Relaxed structures: AgBSe2

Hydrostatic pressure was applied to AgBSe2. The atoms and the lattice relaxed at each pressure.

AgBSe2 (Cc), relaxed in PBEsol:
{"group": "Cc", "cell": {"a": 4.435, "b": 14.734, "c": 5.873, "beta": 112.04}, "sites": [["Ag", "4a", 0.249, 0.4518, 0.518], ["B", "4a", 0.0125, 0.1967, 0.634], ["Se", "4a", 0.1331, 0.0777, 0.7751], ["Se", "4a", 0.1678, 0.3123, 0.8011]]}

AgBSe2 (Cc), relaxed in HSE06:
{"group": "Cc", "cell": {"a": 4.639, "b": 14.799, "c": 5.896, "beta": 104.33}, "sites": [["Ag", "4a", 0.4942, 0.3015, 0.4992], ["B", "4a", 0.3809, 0.0535, 0.6413], ["Se", "4a", 0.3696, 0.0613, 0.3035], ["Se", "4a", 0.421, 0.1717, 0.7842]]}

AgBSe2 (Cc), at 2 GPa, relaxed in r2SCAN:
{"group": "Cc", "cell": {"a": 4.263, "b": 14.943, "c": 5.574, "beta": 107.43}, "sites": [["Ag", "4a", 0.2614, 0.4502, 0.535], ["B", "4a", 0.0045, 0.1977, 0.6323], ["Se", "4a", 0.1402, 0.3102, 0.8119], ["Se", "4a", 0.1565, 0.0807, 0.749]]}

AgBSe2 (Cc), at 2 GPa, relaxed in PBEsol:
{"group": "Cc", "cell": {"a": 4.184, "b": 14.757, "c": 5.414, "beta": 105.57}, "sites": [["Ag", "4a", 0.2559, 0.451, 0.537], ["B", "4a", 0.0087, 0.1979, 0.6296], ["Se", "4a", 0.1364, 0.3116, 0.8142], ["Se", "4a", 0.1614, 0.0793, 0.7474]]}

AgBSe2 (Cc), at 2 GPa, relaxed in HSE06:
{"group": "Cc", "cell": {"a": 4.335, "b": 14.627, "c": 5.9, "beta": 111.36}, "sites": [["Ag", "4a", 0.2868, 0.4391, 0.5289], ["B", "4a", 0.493, 0.303, 0.1338], ["Se", "4a", 0.1305, 0.3122, 0.8101], ["Se", "4a", 0.1522, 0.0786, 0.7553]]}

AgBSe2 (Cc), at 4 GPa, relaxed in r2SCAN:
{"group": "Cc", "cell": {"a": 4.136, "b": 13.971, "c": 5.881, "beta": 110.37}, "sites": [["Ag", "4a", 0.3319, 0.4229, 0.5372], ["B", "4a", 0.4657, 0.3044, 0.1355], ["Se", "4a", 0.0818, 0.3162, 0.8159], ["Se", "4a", 0.183, 0.0758, 0.7396]]}

AgBSe2 (Cc), at 4 GPa, relaxed in HSE06:
{"group": "Cc", "cell": {"a": 4.184, "b": 14.167, "c": 5.828, "beta": 110.19}, "sites": [["Ag", "4a", 0.3177, 0.4286, 0.5356], ["B", "4a", 0.4745, 0.3035, 0.1347], ["Se", "4a", 0.0946, 0.3149, 0.8163], ["Se", "4a", 0.1757, 0.0772, 0.7416]]}

AgBSe2 (Cc), at 8 GPa, relaxed in r2SCAN:
{"group": "Cc", "cell": {"a": 3.47, "b": 15.754, "c": 5.016, "beta": 90.83}, "sites": [["Ag", "4a", 0.1282, 0.4565, 0.626], ["B", "4a", 0.1472, 0.1976, 0.5617], ["Se", "4a", 0.1294, 0.0863, 0.73], ["Se", "4a", 0.1576, 0.2997, 0.8105]]}

AgBSe2 (Cc), at 8 GPa, relaxed in PBEsol:
{"group": "Cc", "cell": {"a": 3.449, "b": 15.346, "c": 5.027, "beta": 90.87}, "sites": [["Ag", "4a", 0.1221, 0.4579, 0.6234], ["B", "4a", 0.1524, 0.1988, 0.5571], ["Se", "4a", 0.1248, 0.0858, 0.7366], ["Se", "4a", 0.1632, 0.3019, 0.8111]]}
